Computed properties of MgSb4O8 (P-1)

This crystal was derived from MgBi4O8 (P-1) by replacing Bi by Sb.

The geometry is from r2SCAN (our DFT code, 500 eV cutoff) under symmetry constraints. Values from the hybrid HSE06 (our DFT code) and PBEsol (our DFT code) follow a separate relaxation.

Computing times, on virtual CPUs of a shared AMD EPYC server
Method | k-points | One run
r2SCAN (our DFT code) | 5×5×5 | 1.8 min on 1 CPU
PBEsol (our DFT code) | 5×5×5 | 54 s on 1 CPU
r2SCAN+D3(BJ)-ATM (our DFT code) | 5×5×5 | 60 s on 1 CPU
OFR2 (VASP) | 5×5×5 | not given
HSE06 (our DFT code) | 3×3×3 | 58 s on 1 CPU
SCAN0 (VASP) | 3×3×3 | not given
One run is the wall time to compute the 13-atom cell from scratch, at fixed geometry with those k-points, plus any analysis of its bands, orbitals and charges, which differs between methods. Semilocal runs correct the energies, forces and stresses of HSE06 (our DFT code) for a coarse k-mesh, and a single run's time leaves them out.

A machine-learned potential finds that this structure, once disturbed, distorts and gains at least 31 meV per atom. Spin-orbit coupling is left out of the properties listed below, though the crystal holds Sb. The HSE06 k-mesh is coarse, which can put its gap about 0.05 eV off.

Property | r2SCAN | HSE06 | PBEsol
Band gap (eV) | 2.04 | 2.81 | 1.67
Formation energy (eV/atom) | −1.473 | −1.326 | −1.434
Volume per atom (Å³) | 14.43 | 14.50 | 14.25
Bulk modulus (GPa) | n/a | n/a | 78
Harmonic-mean electron mass (m_e) | 1.327 | n/a | 0.728
Harmonic-mean hole mass (m_e) | n/a | n/a | 1.56

In r2SCAN the gap is indirect; the valence edge is mainly O p and Sb s.

At 0 K, r2SCAN finds it unstable, with imaginary vibration at the zone centre (down to 166i cm⁻¹).

data_MgSb4O8
_symmetry_space_group_name_H-M 'P-1'
_symmetry_Int_Tables_number 2
_cell_length_a 6.031
_cell_length_b 6.047
_cell_length_c 6.491
_cell_angle_alpha 109.35
_cell_angle_beta 113.68
_cell_angle_gamma 102.23
loop_
_atom_site_label
_atom_site_fract_x
_atom_site_fract_y
_atom_site_fract_z
O1 0.0118 0.687 0.7912
O2 0.0577 0.8578 0.2463
O3 0.409 0.6351 0.1272
O4 0.4116 0.1698 0.205
Mg1 0 0.5 0
Sb1 0 0 0
Sb2 0.5 0 0.5
Sb3 0.6884 0.4661 0.2487

Mg has 6 O at 2.04 to 2.12 Å.